Relaxed structures from a DFT study of Ge (Fd-3m) with Sb on 0.463% of the Ge sites (2.0×10²⁰ cm⁻³); periodic array of neutral dopants, at the undoped r2SCAN lattice

They can include metastable forms, forms that only their symmetry keeps from distorting, and reference structures, such as a clean host or a free molecule. Many lattices were held, and may come from another functional.

A doped cell (215 Ge and 1 Sb atoms), relaxed in r2SCAN on the undoped crystal's lattice:
216
Lattice="17.0294 0 0 0 17.0294 0 0 0 17.0294" pbc="T T T"
Ge 0.743 0.726 0.743
Ge 6.386 0.71 0.712
Ge 12.029 0.693 0.743
Ge 3.553 3.552 0.714
Ge 9.218 3.55 0.712
Ge 14.917 3.581 0.743
Ge 0.714 6.392 0.714
Ge 6.386 6.388 0.711
Ge 12.06 6.392 0.712
Ge 3.55 9.224 0.711
Ge 9.222 9.224 0.711
Ge 14.901 9.224 0.712
Ge 0.712 12.056 0.712
Ge 6.386 12.061 0.711
Ge 12.058 12.057 0.714
Ge 3.554 14.898 0.712
Ge 9.219 14.896 0.714
Ge 14.884 14.867 0.743
Ge 4.969 2.129 2.131
Ge 10.624 2.135 2.148
Ge 16.32 2.128 2.144
Ge 2.13 4.968 2.13
Ge 7.803 4.97 2.132
Ge 13.475 4.986 2.148
Ge 4.967 7.805 2.13
Ge 10.64 7.808 2.132
Ge 16.32 7.808 2.131
Ge 2.132 10.641 2.132
Ge 7.805 10.643 2.13
Ge 13.481 10.641 2.131
Ge 4.97 13.479 2.132
Ge 10.642 13.48 2.13
Ge 16.327 13.463 2.148
Ge 2.148 16.313 2.148
Ge 7.803 16.319 2.131
Ge 13.482 16.32 2.144
Ge 6.386 3.549 3.55
Ge 3.549 6.387 3.549
Ge 9.223 6.387 3.549
Ge 0.711 9.224 3.55
Ge 6.386 9.224 3.548
Ge 12.061 9.224 3.55
Ge 3.549 12.062 3.549
Ge 9.223 12.061 3.549
Ge 6.386 14.899 3.55
Ge 3.558 0.712 3.558
Ge 9.214 0.707 3.558
Ge 14.901 0.71 3.56
Ge 0.714 3.552 3.553
Ge 12.06 3.55 3.554
Ge 14.904 6.396 3.558
Ge 14.898 12.052 3.558
Ge 0.712 14.898 3.554
Ge 12.058 14.896 3.553
Ge 2.131 2.129 4.969
Ge 7.801 2.131 4.971
Ge 13.479 2.131 4.972
Ge 4.967 4.968 4.967
Ge 10.64 4.97 4.97
Ge 16.32 4.969 4.969
Ge 2.13 7.805 4.967
Ge 7.805 7.805 4.967
Ge 13.48 7.809 4.971
Ge 4.967 10.643 4.967
Ge 10.642 10.643 4.967
Ge 16.322 10.639 4.971
Ge 2.132 13.479 4.97
Ge 7.805 13.481 4.967
Ge 13.481 13.479 4.969
Ge 4.971 16.318 4.971
Ge 10.641 16.319 4.969
Ge 16.323 16.317 4.972
Ge 0.712 0.71 6.386
Ge 6.386 0.71 6.386
Ge 12.06 0.71 6.386
Ge 3.55 3.549 6.386
Ge 9.222 3.549 6.386
Ge 14.901 3.55 6.386
Ge 0.711 6.388 6.386
Ge 6.386 6.387 6.386
Ge 12.061 6.388 6.386
Ge 3.548 9.224 6.386
Ge 9.224 9.224 6.386
Ge 14.901 9.224 6.386
Ge 0.711 12.061 6.386
Ge 6.386 12.062 6.386
Ge 12.061 12.061 6.386
Ge 3.55 14.899 6.386
Ge 9.222 14.899 6.386
Ge 14.901 14.898 6.386
Ge 4.971 2.131 7.801
Ge 10.641 2.129 7.803
Ge 16.323 2.131 7.8
Ge 2.132 4.97 7.803
Ge 7.805 4.968 7.805
Ge 13.481 4.969 7.803
Ge 4.967 7.805 7.805
Ge 10.642 7.805 7.805
Ge 16.322 7.809 7.801
Ge 2.13 10.643 7.805
Ge 7.805 10.643 7.805
Ge 13.48 10.639 7.801
Ge 4.967 13.481 7.805
Ge 10.64 13.479 7.803
Ge 16.32 13.479 7.803
Ge 2.131 16.319 7.803
Ge 7.801 16.318 7.801
Ge 13.479 16.317 7.8
Ge 3.558 0.707 9.214
Ge 9.214 0.712 9.214
Ge 14.901 0.71 9.212
Ge 6.386 3.549 9.222
Ge 0.712 3.55 9.218
Ge 12.058 3.552 9.219
Ge 3.549 6.387 9.223
Ge 9.223 6.387 9.223
Ge 14.898 6.396 9.214
Ge 0.711 9.224 9.222
Ge 6.386 9.224 9.224
Ge 12.061 9.224 9.222
Ge 3.549 12.061 9.223
Ge 9.223 12.062 9.223
Ge 14.904 12.052 9.214
Ge 0.714 14.896 9.219
Ge 6.386 14.899 9.222
Ge 12.06 14.898 9.218
Ge 2.148 2.135 10.624
Ge 7.803 2.129 10.641
Ge 13.482 2.128 10.628
Ge 4.97 4.97 10.64
Ge 10.642 4.968 10.642
Ge 16.327 4.986 10.624
Ge 2.132 7.808 10.64
Ge 7.805 7.805 10.642
Ge 13.481 7.808 10.641
Ge 4.967 10.643 10.642
Ge 10.64 10.641 10.64
Ge 16.32 10.641 10.641
Ge 2.13 13.48 10.642
Ge 7.803 13.479 10.64
Ge 13.475 13.463 10.624
Ge 4.969 16.319 10.641
Ge 10.624 16.313 10.624
Ge 16.32 16.32 10.628
Ge 0.743 0.693 12.029
Ge 12.029 0.726 12.029
Ge 14.884 3.581 12.029
Ge 14.917 14.867 12.029
Ge 6.386 0.71 12.06
Ge 3.554 3.55 12.06
Ge 9.219 3.552 12.058
Ge 0.712 6.392 12.06
Ge 6.386 6.388 12.061
Ge 12.058 6.392 12.058
Ge 3.55 9.224 12.061
Ge 9.222 9.224 12.061
Ge 14.901 9.224 12.06
Ge 0.714 12.057 12.058
Ge 6.386 12.061 12.061
Ge 12.06 12.056 12.06
Ge 3.553 14.896 12.058
Ge 9.218 14.898 12.06
Ge 16.422 2.23 13.38
Ge 13.38 16.218 13.38
Ge 4.972 2.131 13.479
Ge 10.628 2.128 13.482
Ge 2.148 4.986 13.475
Ge 7.803 4.969 13.481
Ge 13.482 4.982 13.482
Ge 4.971 7.809 13.48
Ge 10.641 7.808 13.481
Ge 16.323 7.81 13.479
Ge 2.131 10.641 13.481
Ge 7.801 10.639 13.48
Ge 13.479 10.639 13.479
Ge 4.969 13.479 13.481
Ge 10.624 13.463 13.475
Ge 16.32 13.466 13.482
Ge 2.144 16.32 13.482
Ge 7.8 16.317 13.479
Ge 3.56 0.71 14.901
Ge 9.212 0.71 14.901
Sb 14.901 0.71 14.901
Ge 0.743 3.581 14.917
Ge 6.386 3.55 14.901
Ge 12.029 3.581 14.884
Ge 3.558 6.396 14.904
Ge 9.214 6.396 14.898
Ge 14.901 6.398 14.901
Ge 0.712 9.224 14.901
Ge 6.386 9.224 14.901
Ge 12.06 9.224 14.901
Ge 3.558 12.052 14.898
Ge 9.214 12.052 14.904
Ge 14.901 12.05 14.901
Ge 0.743 14.867 14.884
Ge 6.386 14.898 14.901
Ge 12.029 14.867 14.917
Ge 2.144 2.128 16.32
Ge 7.8 2.131 16.323
Ge 4.969 4.969 16.32
Ge 10.624 4.986 16.327
Ge 16.32 4.982 16.32
Ge 2.131 7.808 16.32
Ge 7.801 7.809 16.322
Ge 13.479 7.81 16.323
Ge 4.971 10.639 16.322
Ge 10.641 10.641 16.32
Ge 16.323 10.639 16.323
Ge 2.148 13.463 16.327
Ge 7.803 13.479 16.32
Ge 13.482 13.466 16.32
Ge 4.972 16.317 16.323
Ge 10.628 16.32 16.32
Ge 13.38 2.23 16.422
Ge 16.422 16.218 16.422
